Relaxed structures: YSc2Zn

One point defect at a time was put into YSc2Zn: Zn vacancy; Y-on-Zn antisite; B interstitial. The perfect cell has 32 atoms. Its lattice was held, and the atoms relaxed.

A neutral Zn vacancy in YSc2Zn (P4/mmm), 32-atom cell, relaxed in r2SCAN:
{"group": "I4/mmm", "cell": {"a": 9.475, "c": 16.981}, "sites": [["Sc", "16n", 0, 0.2465, 0.4045], ["Sc", "16n", 0, 0.2513, 0.0975], ["Y", "4d", 0, 0.5, 0.25], ["Y", "4e", 0, 0, 0.246], ["Y", "8f", 0.25, 0.25, 0.25], ["Zn", "2a", 0, 0, 0], ["Zn", "4c", 0, 0.5, 0], ["Zn", "8h", 0.2484, 0.2484, 0]]}

A neutral Zn vacancy in YSc2Zn (P4/mmm), 32-atom cell, relaxed in PBEsol:
{"group": "I4/mmm", "cell": {"a": 9.379, "c": 16.499}, "sites": [["Sc", "16n", 0, 0.2468, 0.4021], ["Sc", "16n", 0, 0.2512, 0.0997], ["Y", "4d", 0, 0.5, 0.25], ["Y", "4e", 0, 0, 0.2459], ["Y", "8f", 0.25, 0.25, 0.25], ["Zn", "2a", 0, 0, 0], ["Zn", "4c", 0, 0.5, 0], ["Zn", "8h", 0.2479, 0.2479, 0]]}

A neutral Y-on-Zn antisite in YSc2Zn (P4/mmm), 32-atom cell, relaxed in r2SCAN:
{"group": "I4mm", "cell": {"a": 9.475, "c": 16.981}, "sites": [["Sc", "8d", 0, 0.2416, 0.3424], ["Sc", "8d", 0, 0.2458, 0.1503], ["Sc", "8d", 0, 0.2489, 0.6478], ["Sc", "8d", 0, 0.2946, 0.8532], ["Y", "2a", 0, 0, 0.4933], ["Y", "2a", 0, 0, 0.7851], ["Y", "2a", 0, 0, 0.9927], ["Y", "4b", 0, 0.5, 0.0102], ["Y", "8c", 0.2478, 0.2478, 0.9924], ["Zn", "2a", 0, 0, 0.2448], ["Zn", "4b", 0, 0.5, 0.2349], ["Zn", "8c", 0.2394, 0.2394, 0.7519]]}

A neutral Y-on-Zn antisite in YSc2Zn (P4/mmm), 32-atom cell, relaxed in PBEsol:
{"group": "I4mm", "cell": {"a": 9.379, "c": 16.499}, "sites": [["Sc", "8d", 0, 0.2441, 0.346], ["Sc", "8d", 0, 0.2454, 0.1481], ["Sc", "8d", 0, 0.2505, 0.6455], ["Sc", "8d", 0, 0.2894, 0.8543], ["Y", "2a", 0, 0, 0.4935], ["Y", "2a", 0, 0, 0.782], ["Y", "2a", 0, 0, 0.9926], ["Y", "4b", 0, 0.5, 0.0078], ["Y", "8c", 0.2489, 0.2489, 0.994], ["Zn", "2a", 0, 0, 0.2474], ["Zn", "4b", 0, 0.5, 0.2362], ["Zn", "8c", 0.2419, 0.2419, 0.7506]]}

A neutral B interstitial in YSc2Zn (P4/mmm), 32-atom cell, relaxed in r2SCAN:
{"group": "I4mm", "cell": {"a": 9.475, "c": 16.981}, "sites": [["B", "2a", 0, 0, 0.3774], ["Sc", "8d", 0, 0.2494, 0.4032], ["Sc", "8d", 0, 0.2498, 0.9032], ["Sc", "8d", 0, 0.2518, 0.5987], ["Sc", "8d", 0, 0.2524, 0.0977], ["Y", "2a", 0, 0, 0.2359], ["Y", "2a", 0, 0, 0.748], ["Y", "4b", 0, 0.5, 0.2496], ["Y", "8c", 0.2497, 0.2497, 0.7542], ["Zn", "2a", 0, 0, 0.0057], ["Zn", "2a", 0, 0, 0.5049], ["Zn", "4b", 0, 0.5, 0.0013], ["Zn", "8c", 0.2492, 0.2492, 0.9997]]}

A neutral B interstitial in YSc2Zn (P4/mmm), 32-atom cell, relaxed in PBEsol:
{"group": "I4mm", "cell": {"a": 9.379, "c": 16.499}, "sites": [["B", "2a", 0, 0, 0.3783], ["Sc", "8d", 0, 0.2483, 0.9005], ["Sc", "8d", 0, 0.2504, 0.4015], ["Sc", "8d", 0, 0.2531, 0.6015], ["Sc", "8d", 0, 0.2538, 0.0995], ["Y", "2a", 0, 0, 0.2346], ["Y", "2a", 0, 0, 0.7467], ["Y", "4b", 0, 0.5, 0.251], ["Y", "8c", 0.2496, 0.2496, 0.2533], ["Zn", "2a", 0, 0, 0.0064], ["Zn", "2a", 0, 0, 0.5077], ["Zn", "4b", 0, 0.5, 0.4997], ["Zn", "8c", 0.2491, 0.2491, 0]]}
